Triclinic TlIn3ZrTe4 from first principles

This crystal was modelled from Tl4ZrTe4 (C2/m) by replacing 75% of the Tl by In in an ordered pattern.

How was it computed?
Structure relaxed by r2SCAN in the program VASP. Also run on that structure: the hybrid HSE06 (VASP). Relaxed separately: PBEsol (GPAW).

Computing times, on virtual CPUs of a shared Intel Xeon server
Method | k-points | One run
r2SCAN (VASP) | 3×3×2 | not given
r2SCAN (GPAW) | 3×3×2 | 21 min on 8 CPUs
PBEsol (GPAW) | 3×3×2 | 5.2 min on 6 CPUs
SCAN0 (VASP) | 2×2×1 | not given
HSE06 (VASP) | 2×2×1 | not given
One run is the wall time to compute the 18-atom cell from scratch, at fixed geometry with those k-points, plus any analysis of its bands, orbitals and charges, which differs between methods.

Spin-orbit coupling is left out of the properties listed below, though the crystal holds Te and Tl.

Where are the atoms?
data_TlIn3ZrTe4
_symmetry_space_group_name_H-M 'P-1'
_symmetry_Int_Tables_number 2
_cell_length_a 7.624
_cell_length_b 8.616
_cell_length_c 9.823
_cell_angle_alpha 102.77
_cell_angle_beta 93.93
_cell_angle_gamma 106.43
loop_
_atom_site_label
_atom_site_fract_x
_atom_site_fract_y
_atom_site_fract_z
Zr1 0.0012 0.2502 0.0007
Te1 0.0495 0.1856 0.7034
Te2 0.0506 0.6884 0.7019
Te3 0.2782 0.5847 0.0572
Te4 0.2779 0.0825 0.0519
In1 0.3743 0.0312 0.7519
In2 0.634 0.4713 0.248
Tl1 0.2819 0.1743 0.4056
In3 0.2434 0.6598 0.3909

Zr has 6 Te at 2.92 to 2.97 Å.

What is known of its stability?
At 0 K, the machine-learned potential MACE-MPA-0 finds no imaginary vibration in a supercell of 72 atoms. Its r2SCAN energy of mixing from Tl4ZrTe4 and In4ZrTe4 in the C2/m structure is −3 meV/atom.

What does the calculation predict?
Property | r2SCAN | HSE06 | PBEsol
Band gap (eV) | 0.26 | 0.48 | 0.00
Formation energy (eV/atom) | −0.537 | n/a | −0.388
Volume per atom (Å³) | 33.20 | n/a | 30.10

SCAN0 typically makes a semiconductor's gap 0.7 eV too wide. The hybrid SCAN0 in the program VASP disagrees on the band gap, giving 1.17 eV.